Computed properties of Pb2Pd3As (R-3m)

This crystal was derived from Ca2Pd3Ge (R-3m) by replacing Ca by Pb, then replacing Ge by As.

How was it computed?
We optimised the atoms and lattice with plane-wave PBE, keeping the symmetry. For comparison we relaxed it with the machine-learned potential PET-MAD-S 1.6.

Computing times, on virtual CPUs of a shared Intel Xeon (Granite Rapids) server
Method | k-points | One run
PBE | 9×9×9 | 87 s on 1 CPU
r2SCAN+SOC | 9×9×9 | 8.1 min on 2 CPUs
PET-MAD-S 1.6 | n/a | under 1 s on 1 CPU
One run is the wall time to compute the 6-atom cell from scratch, at fixed geometry with those k-points, plus any analysis of its bands, orbitals and charges, which differs between methods.

The density of states is a broadened average over interpolated bands, and can be 20% or more from the value at the Fermi level itself.

Where are the atoms?
data_Pb2Pd3As
_symmetry_space_group_name_H-M 'R-3m'
_symmetry_Int_Tables_number 166
_cell_length_a 5.886
_cell_length_b 5.886
_cell_length_c 11.964
_cell_angle_alpha 90
_cell_angle_beta 90
_cell_angle_gamma 120
loop_
_atom_site_label
_atom_site_fract_x
_atom_site_fract_y
_atom_site_fract_z
Pb1 0 0 0.1297
As1 0 0 0.5
Pd1 0 0.5 0

What does the calculation predict?
Formation energy (eV/atom): PBE gives −0.249, PET-MAD-S 1.6 gives −0.261
Volume per atom (Å³): PBE gives 19.94, PET-MAD-S 1.6 gives 19.40
Bulk modulus (GPa): PET-MAD-S 1.6 gives 102
Density of states at E_F (states/eV per atom): PBE gives 0.35

It has no band gap in PBE.

What is known of its stability?
At 0 K, PET-MAD-S 1.6 finds no imaginary vibration in a supercell of 48 atoms.